Relaxed structures: C13H6F3I2N

Hydrostatic pressure was applied to C13H6F3I2N. The atoms and the lattice relaxed at each pressure.

C13H6F3I2N (P212121), relaxed in HSE06+D3 (VASP):
{"group": "P2_12_12_1", "cell": {"a": 4.418, "b": 13.866, "c": 23.102}, "sites": [["C", "4a", 0.0164, 0.3821, 0.6156], ["C", "4a", 0.0355, 0.9133, 0.4323], ["C", "4a", 0.0429, 0.3616, 0.0187], ["C", "4a", 0.0566, 0.34, 0.7225], ["C", "4a", 0.0716, 0.8137, 0.1956], ["C", "4a", 0.1253, 0.3252, 0.6641], ["C", "4a", 0.1499, 0.7931, 0.2523], ["C", "4a", 0.1667, 0.2838, 0.7674], ["C", "4a", 0.1757, 0.9828, 0.9927], ["C", "4a", 0.1826, 0.9553, 0.8847], ["C", "4a", 0.1841, 0.7534, 0.1531], ["C", "4a", 0.2274, 0.993, 0.4369], ["C", "4a", 0.2343, 0.9614, 0.5389], ["F", "4a", 0.0461, 0.8513, 0.2941], ["F", "4a", 0.1121, 0.7725, 0.0978], ["F", "4a", 0.129, 0.913, 0.764], ["H", "4a", 0.0292, 0.9217, 0.0009], ["H", "4a", 0.0513, 0.3909, 0.1094], ["H", "4a", 0.1138, 0.3601, 0.5747], ["H", "4a", 0.1893, 0.0209, 0.0822], ["H", "4a", 0.1898, 0.2992, 0.0222], ["H", "4a", 0.2151, 0.0195, 0.345], ["I", "4a", 0.0709, 0.3152, 0.8542], ["I", "4a", 0.1749, 0.4362, 0.3242], ["N", "4a", 0.0557, 0.8841, 0.5341]]}

C13H6F3I2N (P212121), relaxed in rVV10 (our DFT code):
{"group": "P2_12_12_1", "cell": {"a": 4.172, "b": 13.944, "c": 23.221}, "sites": [["C", "4a", 0.0132, 0.3782, 0.616], ["C", "4a", 0.0345, 0.9092, 0.4318], ["C", "4a", 0.0414, 0.3566, 0.0191], ["C", "4a", 0.0503, 0.3356, 0.723], ["C", "4a", 0.0636, 0.8207, 0.1962], ["C", "4a", 0.1244, 0.3208, 0.6643], ["C", "4a", 0.1471, 0.7996, 0.2529], ["C", "4a", 0.1625, 0.2786, 0.768], ["C", "4a", 0.1776, 0.7595, 0.1536], ["C", "4a", 0.1875, 0.9548, 0.8841], ["C", "4a", 0.1877, 0.9792, 0.9924], ["C", "4a", 0.2211, 0.9932, 0.4363], ["C", "4a", 0.2253, 0.9642, 0.539], ["F", "4a", 0.0411, 0.8593, 0.2952], ["F", "4a", 0.1008, 0.7796, 0.0978], ["F", "4a", 0.1471, 0.9101, 0.7636], ["H", "4a", 0.0477, 0.9147, 0.0005], ["H", "4a", 0.0484, 0.3841, 0.11], ["H", "4a", 0.109, 0.354, 0.5748], ["H", "4a", 0.182, 0.2909, 0.0225], ["H", "4a", 0.2026, 0.0156, 0.0825], ["H", "4a", 0.2132, 0.0174, 0.3441], ["I", "4a", 0.0616, 0.3116, 0.8565], ["I", "4a", 0.1852, 0.4485, 0.3238], ["N", "4a", 0.0541, 0.8824, 0.5342]]}

C13H6F3I2N (P212121), relaxed in r2SCAN+D3(BJ) (our DFT code):
{"group": "P2_12_12_1", "cell": {"a": 4.248, "b": 13.921, "c": 23.167}, "sites": [["C", "4a", 0.0158, 0.3813, 0.6163], ["C", "4a", 0.0297, 0.9116, 0.4318], ["C", "4a", 0.0448, 0.359, 0.0193], ["C", "4a", 0.0515, 0.3391, 0.7229], ["C", "4a", 0.0618, 0.8148, 0.1963], ["C", "4a", 0.1257, 0.3244, 0.6646], ["C", "4a", 0.1448, 0.7943, 0.253], ["C", "4a", 0.1645, 0.2828, 0.7678], ["C", "4a", 0.1763, 0.7544, 0.1538], ["C", "4a", 0.1764, 0.9824, 0.992], ["C", "4a", 0.1893, 0.9552, 0.8842], ["C", "4a", 0.2229, 0.9928, 0.4363], ["C", "4a", 0.237, 0.9609, 0.5382], ["F", "4a", 0.0406, 0.8525, 0.2946], ["F", "4a", 0.1016, 0.7738, 0.0989], ["F", "4a", 0.1425, 0.9115, 0.764], ["H", "4a", 0.0293, 0.9203, 0], ["H", "4a", 0.0599, 0.3888, 0.1096], ["H", "4a", 0.1176, 0.3592, 0.5756], ["H", "4a", 0.1841, 0.0212, 0.0814], ["H", "4a", 0.1917, 0.2955, 0.0226], ["H", "4a", 0.2036, 0.0193, 0.3448], ["I", "4a", 0.0629, 0.3139, 0.855], ["I", "4a", 0.1859, 0.4397, 0.3235], ["N", "4a", 0.0583, 0.8821, 0.5334]]}

C13H6F3I2N (P212121), relaxed in LDA (CP2K):
{"group": "P2_12_12_1", "cell": {"a": 4.102, "b": 13.636, "c": 22.834}, "sites": [["C", "4a", 0.0184, 0.3795, 0.6169], ["C", "4a", 0.0258, 0.9083, 0.4329], ["C", "4a", 0.0475, 0.3558, 0.0172], ["C", "4a", 0.0478, 0.3357, 0.7243], ["C", "4a", 0.0519, 0.8203, 0.1977], ["C", "4a", 0.1283, 0.3213, 0.6654], ["C", "4a", 0.1388, 0.7997, 0.2549], ["C", "4a", 0.1638, 0.2785, 0.7695], ["C", "4a", 0.1672, 0.7588, 0.1545], ["C", "4a", 0.1694, 0.9818, 0.9922], ["C", "4a", 0.1903, 0.9558, 0.8836], ["C", "4a", 0.2233, 0.9916, 0.4363], ["C", "4a", 0.2462, 0.9619, 0.5398], ["F", "4a", 0.0311, 0.8594, 0.2973], ["F", "4a", 0.0874, 0.7782, 0.0988], ["F", "4a", 0.1561, 0.9093, 0.7627], ["H", "4a", 0.0164, 0.9174, 0.9994], ["H", "4a", 0.0685, 0.3833, 0.1093], ["H", "4a", 0.124, 0.3564, 0.5751], ["H", "4a", 0.1689, 0.0184, 0.0837], ["H", "4a", 0.1994, 0.2899, 0.0199], ["H", "4a", 0.2001, 0.0176, 0.3431], ["I", "4a", 0.0584, 0.313, 0.8587], ["I", "4a", 0.2015, 0.4492, 0.3229], ["N", "4a", 0.0625, 0.8812, 0.5357]]}

C13H6F3I2N (P212121), at 2 GPa, relaxed in HSE06+D3 (VASP):
{"group": "P2_12_12_1", "cell": {"a": 3.955, "b": 13.637, "c": 22.609}, "sites": [["C", "4a", 0.001, 0.3675, 0.6126], ["C", "4a", 0.0049, 0.4155, 0.0697], ["C", "4a", 0.0446, 0.3236, 0.7212], ["C", "4a", 0.0639, 0.8367, 0.1932], ["C", "4a", 0.0753, 0.3564, 0.0217], ["C", "4a", 0.1178, 0.308, 0.6615], ["C", "4a", 0.1499, 0.8156, 0.251], ["C", "4a", 0.159, 0.2649, 0.7668], ["C", "4a", 0.1802, 0.7738, 0.15], ["C", "4a", 0.1898, 0.9999, 0.4376], ["C", "4a", 0.2048, 0.9596, 0.5403], ["C", "4a", 0.2108, 0.9773, 0.9952], ["C", "4a", 0.2145, 0.9434, 0.8859], ["F", "4a", 0.0449, 0.8772, 0.2933], ["F", "4a", 0.1016, 0.7935, 0.0934], ["F", "4a", 0.1537, 0.8997, 0.7647], ["H", "4a", 0.063, 0.9128, 0.0056], ["H", "4a", 0.097, 0.3948, 0.1128], ["H", "4a", 0.1055, 0.3456, 0.5703], ["H", "4a", 0.178, 0.032, 0.3446], ["H", "4a", 0.2148, 0.0246, 0.0849], ["H", "4a", 0.2191, 0.2896, 0.0275], ["I", "4a", 0.0657, 0.298, 0.8554], ["I", "4a", 0.1873, 0.4651, 0.326], ["N", "4a", 0.0308, 0.8768, 0.5327]]}

C13H6F3I2N (P212121), at 2 GPa, relaxed in rVV10 (our DFT code):
{"group": "P2_12_12_1", "cell": {"a": 3.909, "b": 13.617, "c": 22.695}, "sites": [["C", "4a", 0.0018, 0.3642, 0.6131], ["C", "4a", 0.0049, 0.4154, 0.0695], ["C", "4a", 0.0383, 0.3193, 0.7219], ["C", "4a", 0.0526, 0.8405, 0.1945], ["C", "4a", 0.0701, 0.3555, 0.0213], ["C", "4a", 0.1197, 0.3047, 0.6621], ["C", "4a", 0.1467, 0.8201, 0.2523], ["C", "4a", 0.1527, 0.2601, 0.7678], ["C", "4a", 0.1697, 0.7773, 0.151], ["C", "4a", 0.1886, 0.0018, 0.4374], ["C", "4a", 0.2098, 0.9622, 0.5408], ["C", "4a", 0.2116, 0.974, 0.9952], ["C", "4a", 0.2161, 0.9416, 0.8855], ["F", "4a", 0.0406, 0.8829, 0.2952], ["F", "4a", 0.0837, 0.797, 0.0939], ["F", "4a", 0.1732, 0.8953, 0.7642], ["H", "4a", 0.0682, 0.9076, 0.0053], ["H", "4a", 0.0989, 0.3939, 0.1126], ["H", "4a", 0.1061, 0.3414, 0.5707], ["H", "4a", 0.1772, 0.0328, 0.3441], ["H", "4a", 0.2086, 0.0212, 0.0855], ["H", "4a", 0.2107, 0.2869, 0.0267], ["I", "4a", 0.0498, 0.2941, 0.858], ["I", "4a", 0.2054, 0.4719, 0.3248], ["N", "4a", 0.0399, 0.8769, 0.5334]]}

C13H6F3I2N (P212121), at 2 GPa, relaxed in r2SCAN+D3(BJ) (our DFT code):
{"group": "P2_12_12_1", "cell": {"a": 3.919, "b": 13.573, "c": 22.623}, "sites": [["C", "4a", 0.0034, 0.3668, 0.6131], ["C", "4a", 0.0096, 0.4157, 0.0698], ["C", "4a", 0.0406, 0.3222, 0.7217], ["C", "4a", 0.0517, 0.837, 0.194], ["C", "4a", 0.077, 0.3557, 0.0219], ["C", "4a", 0.1211, 0.3075, 0.662], ["C", "4a", 0.1441, 0.8169, 0.2518], ["C", "4a", 0.1564, 0.2631, 0.7673], ["C", "4a", 0.1693, 0.774, 0.1507], ["C", "4a", 0.1885, 0.0005, 0.4374], ["C", "4a", 0.2074, 0.977, 0.995], ["C", "4a", 0.211, 0.9591, 0.5402], ["C", "4a", 0.2172, 0.9428, 0.8856], ["F", "4a", 0.0402, 0.8789, 0.294], ["F", "4a", 0.0869, 0.7934, 0.0944], ["F", "4a", 0.1668, 0.8969, 0.7646], ["H", "4a", 0.058, 0.9122, 0.0052], ["H", "4a", 0.106, 0.3955, 0.1128], ["H", "4a", 0.1109, 0.3453, 0.571], ["H", "4a", 0.1714, 0.0327, 0.3446], ["H", "4a", 0.2049, 0.0258, 0.0847], ["H", "4a", 0.2227, 0.2885, 0.0274], ["I", "4a", 0.0542, 0.2953, 0.8565], ["I", "4a", 0.2027, 0.467, 0.3255], ["N", "4a", 0.0351, 0.8757, 0.5325]]}

C13H6F3I2N (P212121), at 2 GPa, relaxed in LDA (CP2K):
{"group": "P2_12_12_1", "cell": {"a": 3.818, "b": 13.418, "c": 22.327}, "sites": [["C", "4a", 0.0033, 0.3652, 0.6136], ["C", "4a", 0.0122, 0.414, 0.0689], ["C", "4a", 0.0354, 0.3197, 0.7228], ["C", "4a", 0.0425, 0.8395, 0.1953], ["C", "4a", 0.0748, 0.3539, 0.0202], ["C", "4a", 0.1212, 0.3054, 0.6627], ["C", "4a", 0.1373, 0.8194, 0.2536], ["C", "4a", 0.1555, 0.2606, 0.7689], ["C", "4a", 0.1624, 0.7764, 0.1513], ["C", "4a", 0.1866, 0.0006, 0.4374], ["C", "4a", 0.2048, 0.9753, 0.9953], ["C", "4a", 0.2196, 0.961, 0.5416], ["C", "4a", 0.2216, 0.9425, 0.8851], ["F", "4a", 0.0268, 0.8818, 0.2965], ["F", "4a", 0.0757, 0.7956, 0.0942], ["F", "4a", 0.1825, 0.8946, 0.7635], ["H", "4a", 0.0546, 0.908, 0.005], ["H", "4a", 0.1126, 0.3917, 0.1126], ["H", "4a", 0.1148, 0.3433, 0.5705], ["H", "4a", 0.1648, 0.0324, 0.343], ["H", "4a", 0.1906, 0.0222, 0.087], ["H", "4a", 0.221, 0.2843, 0.0254], ["I", "4a", 0.0518, 0.2962, 0.86], ["I", "4a", 0.2187, 0.4718, 0.3246], ["N", "4a", 0.0441, 0.8757, 0.5345]]}

C13H6F3I2N (P212121), at 4 GPa, relaxed in LDA (CP2K):
{"group": "P2_12_12_1", "cell": {"a": 3.679, "b": 13.293, "c": 22.037}, "sites": [["C", "4a", 0.004, 0.3589, 0.6115], ["C", "4a", 0.0261, 0.4166, 0.0693], ["C", "4a", 0.0339, 0.8482, 0.1945], ["C", "4a", 0.0347, 0.3131, 0.7219], ["C", "4a", 0.0828, 0.3532, 0.0211], ["C", "4a", 0.1256, 0.2985, 0.6612], ["C", "4a", 0.1357, 0.8283, 0.2533], ["C", "4a", 0.1522, 0.7843, 0.1499], ["C", "4a", 0.1532, 0.253, 0.7687], ["C", "4a", 0.176, 0.0043, 0.4384], ["C", "4a", 0.2115, 0.9731, 0.9971], ["C", "4a", 0.2172, 0.96, 0.5429], ["C", "4a", 0.2277, 0.937, 0.8862], ["F", "4a", 0.0277, 0.8923, 0.2968], ["F", "4a", 0.0574, 0.8033, 0.0922], ["F", "4a", 0.19, 0.8891, 0.7645], ["H", "4a", 0.059, 0.905, 0.0078], ["H", "4a", 0.1157, 0.3366, 0.5676], ["H", "4a", 0.1314, 0.396, 0.1137], ["H", "4a", 0.1593, 0.038, 0.3432], ["H", "4a", 0.1878, 0.0249, 0.0888], ["H", "4a", 0.227, 0.2821, 0.0274], ["I", "4a", 0.0449, 0.2889, 0.8606], ["I", "4a", 0.2313, 0.4823, 0.3243], ["N", "4a", 0.043, 0.873, 0.5343]]}

C13H6F3I2N (P212121), at 6 GPa, relaxed in LDA (CP2K):
{"group": "P2_12_12_1", "cell": {"a": 3.584, "b": 13.179, "c": 21.821}, "sites": [["C", "4a", 0.0048, 0.3542, 0.6104], ["C", "4a", 0.0274, 0.8546, 0.1948], ["C", "4a", 0.0317, 0.3085, 0.7217], ["C", "4a", 0.0385, 0.4193, 0.0692], ["C", "4a", 0.0881, 0.3534, 0.0213], ["C", "4a", 0.1279, 0.2936, 0.6606], ["C", "4a", 0.1369, 0.8347, 0.2538], ["C", "4a", 0.144, 0.7899, 0.1496], ["C", "4a", 0.1485, 0.2476, 0.7691], ["C", "4a", 0.1683, 0.0074, 0.4391], ["C", "4a", 0.2129, 0.9708, 0.9982], ["C", "4a", 0.221, 0.9601, 0.5437], ["C", "4a", 0.2345, 0.9326, 0.8869], ["F", "4a", 0.0322, 0.8998, 0.2978], ["F", "4a", 0.0406, 0.8086, 0.0915], ["F", "4a", 0.2005, 0.8849, 0.765], ["H", "4a", 0.0568, 0.9022, 0.0093], ["H", "4a", 0.1189, 0.3318, 0.566], ["H", "4a", 0.1507, 0.0429, 0.3433], ["H", "4a", 0.1509, 0.3999, 0.114], ["H", "4a", 0.1765, 0.0262, 0.0899], ["H", "4a", 0.2322, 0.2812, 0.0281], ["I", "4a", 0.0357, 0.2841, 0.8613], ["I", "4a", 0.242, 0.4897, 0.3234], ["N", "4a", 0.0468, 0.872, 0.5343]]}
